Relaxed structures: NbSi2

Films of NbSi2 with (0001) faces were cut to different thicknesses. Each has the bulk's composition, and bare surfaces. The in-plane lattice was held at the bulk's, and all atoms relaxed.

The (0001) surface of NbSi2 (P6222), 6.6 Å film, relaxed in r2SCAN (VASP):
9
Lattice="4.7933 0 0 -2.3967 4.1511 0 0 0 17.3815" pbc="T T F"
Si 3.544 0.678 6.458
Si -1.148 3.473 6.458
Nb 1.198 2.076 6.562
Si 1.124 0.649 8.691
Nb -1.198 2.076 8.691
Si 1.273 3.502 8.691
Nb 2.397 0 10.819
Si 0.037 1.421 10.923
Si 2.36 2.73 10.923

The (0001) surface of NbSi2 (P6222), 8.8 Å film, relaxed in r2SCAN (VASP):
12
Lattice="4.7933 0 0 -2.3967 4.1511 0 0 0 19.5723" pbc="T T F"
Si 3.559 0.705 6.484
Nb 1.198 2.076 6.527
Si -1.162 3.446 6.484
Si 1.12 0.682 8.656
Nb -1.198 2.076 8.742
Si 1.277 3.469 8.656
Nb 2.397 0 10.83
Si 0.031 1.311 10.916
Si 2.366 2.841 10.916
Nb 1.198 2.076 13.045
Si 3.566 0.717 13.088
Si -1.169 3.435 13.088

The (0001) surface of NbSi2 (P6222), 11.0 Å film, relaxed in r2SCAN (VASP):
15
Lattice="4.7933 0 0 -2.3967 4.1511 0 0 0 21.763" pbc="T T F"
Si 3.558 0.709 6.462
Nb 1.198 2.076 6.536
Si -1.161 3.443 6.462
Si 1.127 0.669 8.663
Nb -1.198 2.076 8.715
Si 1.27 3.482 8.663
Nb 2.397 0 10.882
Si 0 1.316 10.882
Si 2.397 2.835 10.882
Nb 1.198 2.076 13.049
Si 3.666 0.669 13.1
Si -1.27 3.482 13.1
Nb -1.198 2.076 15.227
Si 1.236 0.709 15.301
Si 1.161 3.443 15.301

The (0001) surface of NbSi2 (P6222), 11.0 Å film, relaxed in PBEsol (GPAW):
15
Lattice="4.7713 0 0 -2.3857 4.1321 0 0 0 21.763" pbc="T T F"
Si 3.552 0.702 6.463
Nb 1.193 2.066 6.537
Si -1.166 3.43 6.463
Si 1.135 0.673 8.666
Nb -1.193 2.066 8.713
Si 1.251 3.459 8.666
Nb 2.386 0 10.882
Si 0 1.323 10.882
Si 2.386 2.809 10.882
Nb 1.193 2.066 13.05
Si 3.637 0.673 13.097
Si -1.251 3.459 13.097
Nb -1.193 2.066 15.226
Si 1.219 0.702 15.3
Si 1.166 3.43 15.3

The (0001) surface of NbSi2 (P6222), 13.1 Å film, relaxed in r2SCAN (VASP):
18
Lattice="4.7933 0 0 -2.3967 4.1511 0 0 0 23.9538" pbc="T T F"
Si 3.556 0.7 6.467
Nb 1.198 2.076 6.544
Si -1.159 3.451 6.467
Si 1.125 0.665 8.66
Nb -1.198 2.076 8.718
Si 1.272 3.487 8.66
Nb 2.397 0 10.868
Si 0.011 1.318 10.888
Si 2.386 2.833 10.888
Si 3.646 0.65 13.066
Nb 1.198 2.076 13.085
Si -1.25 3.501 13.066
Nb -1.198 2.076 15.236
Si 1.138 0.642 15.294
Si 1.259 3.509 15.294
Nb 2.397 0 17.41
Si 0.013 1.421 17.486
Si 2.384 2.73 17.486

The (0001) surface of NbSi2 (P6222), 13.1 Å film, relaxed in PBEsol (GPAW):
18
Lattice="4.7713 0 0 -2.3857 4.1321 0 0 0 23.9538" pbc="T T F"
Si 3.549 0.697 6.467
Nb 1.193 2.066 6.546
Si -1.163 3.435 6.467
Si 1.132 0.667 8.664
Nb -1.193 2.066 8.716
Si 1.254 3.465 8.664
Nb 2.386 0 10.868
Si 0.009 1.324 10.887
Si 2.376 2.808 10.887
Si 3.62 0.654 13.067
Nb 1.193 2.066 13.085
Si -1.234 3.478 13.067
Nb -1.193 2.066 15.238
Si 1.143 0.647 15.29
Si 1.242 3.485 15.29
Nb 2.386 0 17.408
Si 0.008 1.407 17.487
Si 2.378 2.725 17.487
